Orthorhombic EuPt6Ga2Al4 from first principles

The starting structure is that of ErCu6Al6 (Immm), with Er replaced by Eu, Cu replaced by Pt, and the Al on one of its sites replaced by Ga.

Method
VASP relaxed the atoms and the lattice in PBE+U, with PBE PAW potentials (Al, Ga_d, Eu, Pt), a 520 eV cutoff, Gaussian smearing of 0.1 eV, U = 6 eV on Eu f and 6×6×6 k-points along the computed cell's own vectors. The spins are collinear and spin–orbit coupling is left out, so no moment has an orbital part. An atom's moment is the part within a sphere round it, so the atoms' moments needn't add up to the cell's. In a test, a search of spin orders like the one below ended with antiparallel spins for three in four known antiferromagnets, and with parallel ones for seven in eight ferromagnets.

Computing times, on virtual CPUs of a shared Intel Xeon server
Method | k-points | Work | Runs | Total CPU time
PBE+U (VASP) | 6×6×6 | 1 cell of 13 atoms, relaxed | 6 | 27 h
A total includes any relaxation, mostly from another method's geometry, and further runs for band edges, spin states, other properties or references, whose cells and meshes can differ.

A machine-learned potential finds that the relaxed structure, once disturbed, distorts and gains about 9 meV per atom or more. The PBE+U formation energy is against the pure elements, each relaxed by the same method, and has no fitted corrections. In a test on known compounds, such values lay typically 0.05 eV per atom from measured enthalpies, and over 0.18 in one case of ten. It doesn't show whether the crystal is stable against other compounds.

Results
Net spin moment of the 13-atom cell: PBE+U gives 7.02 μB
Formation energy: PBE+U gives −0.807 eV/atom
Volume: PBE+U gives 16.91 Å³ per atom

In PBE+U the state given has parallel spins, and no gap or one of under 0.1 eV. Its spins started with sizes of 7 μB on Eu. The crystal was first relaxed from a start with parallel spins, and two other patterns of signs were then tried at that geometry. The first state is the one given. The nearest other had antiparallel spins that cancel, and lay within 1 meV per atom of Eu of it, above or below. So small a difference leaves the true order open. The relaxation kept the symmetry of the atoms and their starting spins. Any distortions of under 0.02 Å were then averaged out.

Structure
The crystal is orthorhombic (Immm). Its 13-atom cell in fractional coordinates:
a, b, c = 6.917, 6.917, 6.917 Å; α, β, γ = 133.23°, 104.66°, 93.55°
Al 0.3446 0.3446 0
Al 0.6554 0.6554 0
Al 0.8184 0.3184 0.5
Al 0.1816 0.6816 0.5
Ga 0.6456 0 0.6456
Ga 0.3544 0 0.3544
Eu 0 0 0
Pt 0.5 0 0
Pt 0.5 0.5 0.5
Pt 0 0 0.5
Pt 0 0.5 0
Pt 0.241 0.5 0.741
Pt 0.759 0.5 0.259

Spin moments in μB, in the same order of atoms:
PBE+U: 0.00 0.00 0.00 0.00 0.00 0.00 6.70 −0.01 −0.01 −0.01 −0.01 −0.01 −0.01